Relaxed structures: Ga2TeSe

Sheets with different numbers of (0001) layers were taken from layered Ga2TeSe, stacked as in the bulk. Indices refer to the conventional cell of the ordered crystal (R3m). Each sheet stands free in vacuum, and its atoms and in-plane lattice relaxed.

A sheet of Ga2TeSe (R3m), 1 layer, relaxed in PBE+D3(BJ) (VASP):
4
Lattice="3.9302 0 0 -1.9651 3.4037 0 0 0 17.8905" pbc="T T F"
Se 0 0 6.493
Ga 0 2.269 7.605
Ga 0 2.269 10.05
Te 0 0 11.401

A sheet of Ga2TeSe (R3m), 2 layers, relaxed in PBE+D3(BJ) (VASP):
8
Lattice="3.9321 0 0 -1.966 3.4053 0 0 0 25.944" pbc="T T F"
Se 0 0 6.485
Ga 0 2.27 7.594
Ga 0 2.27 10.037
Te 0 0 11.385
Se 0 2.27 14.562
Ga 1.966 1.135 15.67
Ga 1.966 1.135 18.113
Te 0 2.27 19.464

A sheet of Ga2TeSe (R3m), 3 layers, relaxed in PBE+D3(BJ) (VASP):
12
Lattice="3.9335 0 0 -1.9668 3.4065 0 0 0 33.9974" pbc="T T F"
Se 0 0 6.482
Ga 0 2.271 7.591
Ga 0 2.271 10.034
Te 0 0 11.381
Se 0 2.271 14.548
Ga 1.967 1.136 15.653
Ga 1.967 1.136 18.095
Te 0 2.271 19.442
Se 1.967 1.136 22.625
Ga 0 0 23.734
Ga 0 0 26.177
Te 1.967 1.136 27.526
